Relaxed structures: Cs2NaTiBr6

Films of Cs2NaTiBr6 with (110) faces were cut to different thicknesses. Each has the bulk's composition, and bare surfaces. The in-plane lattice was held at the bulk's, and all atoms relaxed.

Cs2NaTiBr6 (Fm-3m), spin-polarized, relaxed in PBEsol:
{"group": "Fm-3m", "cell": {"a": 10.856}, "sites": [["Br", "24e", 0, 0, 0.2643], ["Cs", "8c", 0.25, 0.25, 0.25], ["Na", "4a", 0, 0, 0], ["Ti", "4b", 0, 0, 0.5]]}

The (110) surface of Cs2NaTiBr6 (Fm-3m), 7.7 Å film, spin-polarized, relaxed in r2SCAN:
20
Lattice="7.7717 0 0 0 10.9908 0 0 0 20.4562" pbc="T T F"
Br 2.017 0 6.553
Br 5.754 0 6.553
Ti 3.886 0 8.193
Br 3.886 2.66 8.272
Br 3.886 8.331 8.272
Na 3.886 5.495 8.399
Cs 0 2.469 8.47
Cs 0 8.522 8.47
Br 1.744 5.495 10.198
Br 6.028 5.495 10.198
Br 2.142 0 10.258
Br 5.63 0 10.258
Cs 3.886 3.027 11.987
Cs 3.886 7.964 11.987
Na 0 0 12.057
Br 0 2.835 12.184
Br 0 8.156 12.184
Ti 0 5.495 12.264
Br 1.869 5.495 13.903
Br 5.903 5.495 13.903

The (110) surface of Cs2NaTiBr6 (Fm-3m), 7.7 Å film, spin-polarized, relaxed in PBEsol:
20
Lattice="7.6763 0 0 0 10.8559 0 0 0 20.4562" pbc="T T F"
Br 1.936 0 6.678
Br 5.74 0 6.678
Ti 3.838 0 8.23
Br 3.838 2.617 8.269
Na 3.838 5.428 8.346
Br 3.838 8.239 8.269
Cs 0 2.436 8.582
Cs 0 8.42 8.582
Br 1.714 5.428 10.161
Br 5.963 5.428 10.161
Br 2.124 0 10.295
Br 5.552 0 10.295
Cs 3.838 2.992 11.874
Cs 3.838 7.864 11.874
Na 0 0 12.111
Br 0 2.811 12.187
Ti 0 5.428 12.226
Br 0 8.045 12.187
Br 1.902 5.428 13.778
Br 5.774 5.428 13.778

The (110) surface of Cs2NaTiBr6 (Fm-3m), 11.5 Å film, spin-polarized, relaxed in r2SCAN:
30
Lattice="7.7717 0 0 0 10.9908 0 0 0 24.2943" pbc="T T F"
Br 2.036 0 6.448
Br 5.736 0 6.448
Ti 3.886 0 8.119
Br 3.886 2.674 8.237
Br 3.886 8.317 8.237
Cs 0 2.432 8.377
Na 3.886 5.495 8.418
Cs 0 8.559 8.377
Br 2.102 0 10.126
Br 5.67 0 10.126
Br 1.809 5.495 10.305
Br 5.962 5.495 10.305
Na 0 0 12.147
Cs 3.886 2.681 12.147
Br 0 2.894 12.147
Ti 0 5.495 12.147
Br 0 8.097 12.147
Cs 3.886 8.31 12.147
Br 1.809 5.495 13.99
Br 5.962 5.495 13.99
Br 2.102 0 14.168
Br 5.67 0 14.168
Cs 0 2.432 15.917
Na 3.886 5.495 15.876
Cs 0 8.559 15.917
Br 3.886 2.674 16.058
Br 3.886 8.317 16.058
Ti 3.886 0 16.176
Br 2.036 0 17.846
Br 5.736 0 17.846

The (110) surface of Cs2NaTiBr6 (Fm-3m), 11.5 Å film, spin-polarized, relaxed in PBEsol:
30
Lattice="7.6763 0 0 0 10.8559 0 0 0 24.2943" pbc="T T F"
Br 1.966 0 6.581
Br 5.71 0 6.581
Ti 3.838 0 8.173
Br 3.838 2.613 8.262
Br 3.838 8.243 8.262
Na 3.838 5.428 8.418
Cs 0 2.428 8.514
Cs 0 8.428 8.514
Br 2.093 0 10.167
Br 5.583 0 10.167
Br 1.785 5.428 10.286
Br 5.892 5.428 10.286
Na 0 0 12.147
Cs 3.838 2.707 12.147
Br 0 2.861 12.147
Ti 0 5.428 12.147
Br 0 7.994 12.147
Cs 3.838 8.148 12.147
Br 1.785 5.428 14.009
Br 5.892 5.428 14.009
Br 2.093 0 14.128
Br 5.583 0 14.128
Cs 0 2.428 15.78
Cs 0 8.428 15.78
Na 3.838 5.428 15.876
Br 3.838 2.613 16.033
Br 3.838 8.243 16.033
Ti 3.838 0 16.121
Br 1.966 0 17.713
Br 5.71 0 17.713

The (110) surface of Cs2NaTiBr6 (Fm-3m), 15.4 Å film, spin-polarized, relaxed in r2SCAN:
40
Lattice="7.7717 0 0 0 10.9908 0 0 0 28.1324" pbc="T T F"
Br 2.034 0 6.444
Br 5.738 0 6.444
Ti 3.886 0 8.111
Br 3.886 2.668 8.225
Br 3.886 8.322 8.225
Cs 0 2.438 8.367
Na 3.886 5.495 8.367
Cs 0 8.553 8.367
Br 2.105 0 10.129
Br 5.667 0 10.129
Br 1.775 5.495 10.208
Br 5.997 5.495 10.208
Na 0 0 12.124
Cs 3.886 2.723 12.092
Br 0 2.889 12.129
Ti 0 5.495 12.108
Br 0 8.102 12.129
Cs 3.886 8.267 12.092
Br 1.841 5.495 13.902
Br 5.931 5.495 13.902
Br 2.045 0 14.231
Br 5.727 0 14.231
Ti 3.886 0 16.025
Br 3.886 2.607 16.003
Cs 0 2.772 16.04
Na 3.886 5.495 16.009
Cs 0 8.219 16.04
Br 3.886 8.384 16.003
Br 2.111 0 17.924
Br 5.66 0 17.924
Br 1.781 5.495 18.003
Br 5.991 5.495 18.003
Na 0 0 19.766
Cs 3.886 3.058 19.765
Cs 3.886 7.933 19.765
Br 0 2.827 19.908
Br 0 8.164 19.908
Ti 0 5.495 20.021
Br 1.852 5.495 21.688
Br 5.919 5.495 21.688

The (110) surface of Cs2NaTiBr6 (Fm-3m), 15.4 Å film, spin-polarized, relaxed in PBEsol:
40
Lattice="7.6763 0 0 0 10.8559 0 0 0 28.1324" pbc="T T F"
Br 1.967 0 6.608
Br 5.71 0 6.608
Ti 3.838 0 8.2
Br 3.838 2.609 8.283
Br 3.838 8.247 8.283
Na 3.838 5.428 8.39
Cs 0 2.43 8.542
Cs 0 8.426 8.542
Br 2.095 0 10.197
Br 5.581 0 10.197
Br 1.767 5.428 10.231
Br 5.91 5.428 10.231
Cs 3.838 2.707 12.138
Br 0 2.861 12.148
Ti 0 5.428 12.118
Br 0 7.995 12.148
Cs 3.838 8.149 12.138
Na 0 0 12.184
Br 1.835 5.428 13.892
Br 5.842 5.428 13.892
Br 2.004 0 14.24
Br 5.673 0 14.24
Na 3.838 5.428 15.948
Ti 3.838 0 16.014
Br 3.838 2.567 15.984
Cs 0 2.721 15.995
Cs 0 8.135 15.995
Br 3.838 8.289 15.984
Br 2.072 0 17.901
Br 5.605 0 17.901
Br 1.743 5.428 17.936
Br 5.933 5.428 17.936
Cs 3.838 2.998 19.59
Cs 3.838 7.858 19.59
Na 0 0 19.743
Br 0 2.819 19.85
Br 0 8.037 19.85
Ti 0 5.428 19.932
Br 1.872 5.428 21.524
Br 5.805 5.428 21.524
